Relaxed structures: TaSi2

In TaSi2, every Ta atom was replaced by Mo or Sn. Each began in the structure of TaSi2, and the atoms and the lattice relaxed within its symmetry.

TaSi2 (P6422), relaxed in PBEsol (GPAW):
{"group": "P6_422", "cell": {"a": 4.77, "c": 6.563}, "sites": [["Si", "6i", 0.1593, 0.3186, 0], ["Ta", "3c", 0, 0.5, "1/3"]]}

TaSi2 (P6422), relaxed in vdW-DF3-opt1 (Quantum ESPRESSO):
{"group": "P6_422", "cell": {"a": 4.796, "c": 6.582}, "sites": [["Si", "6i", 0.1594, 0.3188, 0], ["Ta", "3c", 0, 0.5, "1/3"]]}

MoSi2 (P6422), relaxed in PBEsol (GPAW):
{"group": "P6_422", "cell": {"a": 4.58, "c": 6.573}, "sites": [["Mo", "3c", 0, 0.5, "1/3"], ["Si", "6i", 0.1642, 0.3284, 0]]}

MoSi2 (P6422), relaxed in vdW-DF3-opt1 (Quantum ESPRESSO):
{"group": "P6_422", "cell": {"a": 4.608, "c": 6.602}, "sites": [["Mo", "3c", 0, 0.5, "1/3"], ["Si", "6i", 0.1642, 0.3285, 0]]}

SnSi2 (P6422), unstable to distortion according to a learned potential, relaxed in PBEsol (GPAW) (doubtful):
{"group": "P6_422", "cell": {"a": 5.712, "c": 6.478}, "sites": [["Si", "6i", 0.1287, 0.2574, 0], ["Sn", "3c", 0, 0.5, "1/3"]]}

SnSi2 (P6422), unstable to distortion according to a learned potential, relaxed in vdW-DF3-opt1 (Quantum ESPRESSO):
{"group": "P6_422", "cell": {"a": 5.876, "c": 6.456}, "sites": [["Si", "6i", 0.1254, 0.2508, 0], ["Sn", "3c", 0, 0.5, "1/3"]]}

MoSi2 (P6422), held on the lattice of TaSi2, relaxed in PBEsol (GPAW):
{"group": "P6_422", "cell": {"a": 4.77, "c": 6.563}, "sites": [["Mo", "3c", 0, 0.5, "1/3"], ["Si", "6i", 0.1642, 0.3284, 0]]}

MoSi2 (P6422), held on the lattice of TaSi2, relaxed in vdW-DF3-opt1 (Quantum ESPRESSO):
{"group": "P6_422", "cell": {"a": 4.796, "c": 6.583}, "sites": [["Mo", "3c", 0, 0.5, "1/3"], ["Si", "6i", 0.1643, 0.3286, 0]]}

MoSi2 (P6422), held on the lattice of TaSi2, relaxed in r2SCAN (VASP):
{"group": "P6_422", "cell": {"a": 4.783, "c": 6.556}, "sites": [["Mo", "3c", 0, 0.5, "1/3"], ["Si", "6i", 0.1636, 0.3271, 0]]}
